Relaxed structures: In2AlGaN4

A uniaxial stress strained In2AlGaN4 along [11-20]. Positive strain is tensile. The atoms and the rest of the lattice relaxed, so that the only stress is the imposed one.

In2AlGaN4 (P3m1), -1.6% uniaxial strain along [11-20], relaxed in PBEsol (VASP):
{"group": "Cm", "cell": {"a": 5.801, "b": 3.277, "c": 10.982, "beta": 90.01}, "sites": [["Al", "2a", 0.1665, 0.5, 0.5025], ["Ga", "2a", 0.1665, 0.5, 0.0024], ["In", "2a", 0.3345, 0, 0.7503], ["In", "2a", 0.3346, 0, 0.2548], ["N", "2a", 0.1641, 0.5, 0.6723], ["N", "2a", 0.1641, 0.5, 0.1772], ["N", "2a", 0.3347, 0, 0.4529], ["N", "2a", 0.335, 0, 0.9476]]}

In2AlGaN4 (P3m1), -0.8% uniaxial strain along [11-20], relaxed in PBEsol (VASP):
{"group": "Cm", "cell": {"a": 5.785, "b": 3.304, "c": 10.966, "beta": 90.01}, "sites": [["Al", "2a", 0.1666, 0.5, 0.5024], ["Ga", "2a", 0.1666, 0.5, 0.0023], ["In", "2a", 0.3339, 0, 0.75], ["In", "2a", 0.334, 0, 0.2545], ["N", "2a", 0.1654, 0.5, 0.6725], ["N", "2a", 0.1654, 0.5, 0.1774], ["N", "2a", 0.334, 0, 0.4531], ["N", "2a", 0.3342, 0, 0.9477]]}

In2AlGaN4 (P3m1), +0.8% uniaxial strain along [11-20], relaxed in PBEsol (VASP):
{"group": "Cm", "cell": {"a": 5.752, "b": 3.357, "c": 10.932, "beta": 90.0}, "sites": [["Al", "2a", 0.3333, 0, 0.5022], ["Ga", "2a", 0.3333, 0, 0.0021], ["In", "2a", 0.1673, 0.5, 0.7495], ["In", "2a", 0.1673, 0.5, 0.254], ["N", "2a", 0.1674, 0.5, 0.4533], ["N", "2a", 0.1675, 0.5, 0.948], ["N", "2a", 0.332, 0, 0.673], ["N", "2a", 0.332, 0, 0.1779]]}

In2AlGaN4 (P3m1), +1.6% uniaxial strain along [11-20], relaxed in PBEsol (VASP):
{"group": "Cm", "cell": {"a": 5.736, "b": 3.384, "c": 10.915, "beta": 90.01}, "sites": [["Al", "2a", 0.3333, 0, 0.5021], ["Ga", "2a", 0.3332, 0, 0.0019], ["In", "2a", 0.1679, 0.5, 0.7492], ["In", "2a", 0.1679, 0.5, 0.2537], ["N", "2a", 0.1681, 0.5, 0.4535], ["N", "2a", 0.1683, 0.5, 0.9482], ["N", "2a", 0.3307, 0, 0.6733], ["N", "2a", 0.3307, 0, 0.1782]]}

In2AlGaN4 (P3m1), +1.6% uniaxial strain along [11-20], other dimensions held, relaxed in PBEsol (VASP):
{"group": "Cm", "cell": {"a": 5.769, "b": 3.384, "c": 10.949, "beta": 90.0}, "sites": [["Al", "2a", 0.3333, 0, 0.4978], ["Ga", "2a", 0.3333, 0, 0.9979], ["In", "2a", 0.1675, 0.5, 0.7464], ["In", "2a", 0.1675, 0.5, 0.2509], ["N", "2a", 0.1677, 0.5, 0.5466], ["N", "2a", 0.1678, 0.5, 0.0519], ["N", "2a", 0.3314, 0, 0.8218], ["N", "2a", 0.3314, 0, 0.3267]]}
